Relaxed structures: Mn3Co4Si

In Mn3Co4Si, every Si atom was replaced by Sn or Pb. Each began in the structure of Mn3Co4Si, and the atoms and the lattice relaxed within its symmetry.

Mn3Co4Si (I4/mmm), spin-polarized, relaxed in HSE06 (doubtful):
{"group": "I4/mmm", "cell": {"a": 4.127, "c": 11.805}, "sites": [["Co", "8g", 0, 0.5, 0.1207], ["Mn", "2a", 0, 0, 0], ["Mn", "4e", 0, 0, 0.2553], ["Si", "2b", 0, 0, 0.5]]}

Mn3Co4Sn (I4/mmm), spin-polarized, relaxed in PBEsol:
{"group": "I4/mmm", "cell": {"a": 4.049, "c": 11.691}, "sites": [["Co", "8g", 0, 0.5, 0.1344], ["Mn", "2a", 0, 0, 0], ["Mn", "4e", 0, 0, 0.2497], ["Sn", "2b", 0, 0, 0.5]]}

Mn3Co4Sn (I4/mmm), spin-polarized, relaxed in HSE06 (doubtful):
{"group": "I4/mmm", "cell": {"a": 4.29, "c": 12.373}, "sites": [["Co", "8g", 0, 0.5, 0.1295], ["Mn", "2a", 0, 0, 0], ["Mn", "4e", 0, 0, 0.2525], ["Sn", "2b", 0, 0, 0.5]]}

Mn3Co4Pb (I4/mmm), spin-polarized, relaxed in PBEsol:
{"group": "I4/mmm", "cell": {"a": 4.062, "c": 11.96}, "sites": [["Co", "8g", 0, 0.5, 0.1384], ["Mn", "2a", 0, 0, 0], ["Mn", "4e", 0, 0, 0.2495], ["Pb", "2b", 0, 0, 0.5]]}

Mn3Co4Pb (I4/mmm), spin-polarized, relaxed in r2SCAN+rVV10:
{"group": "I4/mmm", "cell": {"a": 4.104, "c": 11.951}, "sites": [["Co", "8g", 0, 0.5, 0.1367], ["Mn", "2a", 0, 0, 0], ["Mn", "4e", 0, 0, 0.2493], ["Pb", "2b", 0, 0, 0.5]]}

Mn3Co4Pb (I4/mmm), spin-polarized, relaxed in HSE06 (doubtful):
{"group": "I4/mmm", "cell": {"a": 4.332, "c": 12.727}, "sites": [["Co", "8g", 0, 0.5, 0.1329], ["Mn", "2a", 0, 0, 0], ["Mn", "4e", 0, 0, 0.2516], ["Pb", "2b", 0, 0, 0.5]]}
